Relaxed structures: Ca4Sb2O

In Ca4Sb2O, a fraction x of the Sb atoms was replaced by Bi. Every composition used one cell of 14 atoms with 4 of these sites, and the atoms and the lattice relaxed.

Ca4Sb2O (I4/mmm), relaxed in LDA (CP2K):
{"group": "I4/mmm", "cell": {"a": 4.597, "c": 15.934}, "sites": [["Ca", "4c", 0, 0.5, 0], ["Ca", "4e", 0, 0, 0.3347], ["O", "2b", 0, 0, 0.5], ["Sb", "4e", 0, 0, 0.1396]]}

Ca8BiSb3O2 (Amm2), relaxed in PBE (VASP):
{"group": "Amm2", "cell": {"a": 6.675, "b": 6.675, "c": 16.503}, "sites": [["Bi", "2b", 0.5, 0, 0.6416], ["Ca", "2a", 0, 0, 0.3366], ["Ca", "2a", 0, 0, 0.6692], ["Ca", "2b", 0.5, 0, 0.1696], ["Ca", "2b", 0.5, 0, 0.8398], ["Ca", "8f", 0.2491, 0.2496, 0.999], ["O", "2a", 0, 0, 0.4935], ["O", "2b", 0.5, 0, 0.9927], ["Sb", "2a", 0, 0, 0.139], ["Sb", "2a", 0, 0, 0.8608], ["Sb", "2b", 0.5, 0, 0.3612]]}

Ca8BiSb3O2 (Amm2), relaxed in LDA (CP2K):
{"group": "Amm2", "cell": {"a": 6.516, "b": 6.516, "c": 15.996}, "sites": [["Bi", "2b", 0.5, 0, 0.6415], ["Ca", "2a", 0, 0, 0.3348], ["Ca", "2a", 0, 0, 0.6662], ["Ca", "2b", 0.5, 0, 0.1666], ["Ca", "2b", 0.5, 0, 0.838], ["Ca", "8f", 0.2492, 0.2496, 0.9994], ["O", "2a", 0, 0, 0.498], ["O", "2b", 0.5, 0, 0.9969], ["Sb", "2a", 0, 0, 0.1391], ["Sb", "2a", 0, 0, 0.8605], ["Sb", "2b", 0.5, 0, 0.3608]]}

Ca4BiSbO (Cmcm), relaxed in PBE (VASP):
{"group": "Cmcm", "cell": {"a": 6.696, "b": 16.535, "c": 6.697}, "sites": [["Bi", "4c", 0, 0.108, 0.75], ["Ca", "4c", 0, 0.089, 0.25], ["Ca", "4c", 0, 0.4183, 0.25], ["Ca", "8d", 0.25, 0.25, 0], ["O", "4c", 0, 0.2458, 0.25], ["Sb", "4c", 0, 0.3883, 0.75]]}

Ca4BiSbO (Cmcm), relaxed in LDA (CP2K):
{"group": "Cmcm", "cell": {"a": 6.532, "b": 16.048, "c": 6.533}, "sites": [["Bi", "4c", 0, 0.3917, 0.75], ["Ca", "4c", 0, 0.0833, 0.25], ["Ca", "4c", 0, 0.4124, 0.25], ["Ca", "8d", 0.25, 0.25, 0], ["O", "4c", 0, 0.2518, 0.25], ["Sb", "4c", 0, 0.1114, 0.75]]}

Ca8Bi3SbO2 (Amm2), relaxed in PBE (VASP):
{"group": "Amm2", "cell": {"a": 6.711, "b": 6.711, "c": 16.658}, "sites": [["Bi", "2a", 0, 0, 0.141], ["Bi", "2b", 0.5, 0, 0.3586], ["Bi", "2b", 0.5, 0, 0.6409], ["Ca", "2a", 0, 0, 0.34], ["Ca", "2a", 0, 0, 0.6729], ["Ca", "2b", 0.5, 0, 0.166], ["Ca", "2b", 0.5, 0, 0.8397], ["Ca", "8f", 0.249, 0.25, 0.9988], ["O", "2a", 0, 0, 0.4898], ["O", "2b", 0.5, 0, 0.9936], ["Sb", "2a", 0, 0, 0.8623]]}

Ca8Bi3SbO2 (Amm2), relaxed in LDA (CP2K):
{"group": "Amm2", "cell": {"a": 6.548, "b": 6.548, "c": 16.113}, "sites": [["Bi", "2a", 0, 0, 0.8589], ["Bi", "2b", 0.5, 0, 0.3593], ["Bi", "2b", 0.5, 0, 0.6414], ["Ca", "2a", 0, 0, 0.3314], ["Ca", "2a", 0, 0, 0.6622], ["Ca", "2b", 0.5, 0, 0.1626], ["Ca", "2b", 0.5, 0, 0.8363], ["Ca", "8f", 0.2491, 0.2498, 0.0007], ["O", "2a", 0, 0, 0.5047], ["O", "2b", 0.5, 0, 0.0021], ["Sb", "2a", 0, 0, 0.1384]]}

Ca4Bi2O (I4/mmm), relaxed in LDA (CP2K):
{"group": "I4/mmm", "cell": {"a": 4.643, "c": 16.144}, "sites": [["Bi", "4e", 0, 0, 0.1408], ["Ca", "4c", 0, 0.5, 0], ["Ca", "4e", 0, 0, 0.3365], ["O", "2b", 0, 0, 0.5]]}
